Crystal record: Pr2Ag2O5 (C2/m)

This crystal was built from La2Ag2O5 (C2/m) by replacing La by Pr.

How was it computed?
We optimised the atoms and lattice with plane-wave PBEsol in VASP, keeping the symmetry. We then ran r2SCAN+SOC (VASP) on the result. For comparison we relaxed it with the machine-learned potential SevenNet-0.

Computing times, on virtual CPUs of a shared Intel Xeon server
Method | k-points | One run
PBEsol (VASP) | 8×8×6 | 5.3 min on 16 CPUs
r2SCAN+SOC (VASP) | 8×8×6 | 51 min on 16 CPUs
HSE06 (VASP) | 4×4×4 | 88 min on 16 CPUs
SevenNet-0 | n/a | under 1 s on 1 CPU
One run is the wall time to compute the 9-atom cell from scratch, at fixed geometry with those k-points, plus any analysis of its bands, orbitals and charges, which differs between methods.

A machine-learned potential finds that this structure, once disturbed, distorts and gains at least 8 meV per atom. PBEsol: Without U the 4f levels lie too near the Fermi level. r2SCAN+SOC: Without U the 4f levels lie too near the Fermi level; the spins' axis needn't be the easy one; such a functional's orbital moments tend to be too small, by 30 to 50% in metallic Fe and Co and several times over in CoO; the orbital moments and any gap depend on which of an open shell's states the run finds, which needn't be the lowest. The spins were started parallel, and another order may lie lower.

Where are the atoms?
{"space_group": "C2/m (No. 12)", "abc_angstrom": [12.264, 4.164, 5.04], "angles": [90, 107.17, 90], "sites": [["O", "2a", 0, 0, 0], ["O", "4i", 0.8017, 0, 0.1552], ["O", "4i", 0.5864, 0, 0.351], ["Ag", "4i", 0.1142, 0, 0.4063], ["Pr", "4i", 0.382, 0, 0.1095]]}

What does the calculation predict?
Property | Method and value
Formation energy (eV/atom) | PBEsol gives −2.021, SevenNet-0 gives −1.866
Spin moment per atom (μB) | PBEsol gives 0.36, r2SCAN+SOC gives 0.36
Volume per atom (Å³) | PBEsol gives 13.66, SevenNet-0 gives 15.41
Bulk modulus (GPa) | SevenNet-0 gives 80

It has no band gap in PBEsol, and the states at the Fermi level are mainly Pr f.

What is known of its stability?
At 0 K, SevenNet-0 finds it unstable, with imaginary vibration in a supercell of 72 atoms (down to 46i cm⁻¹).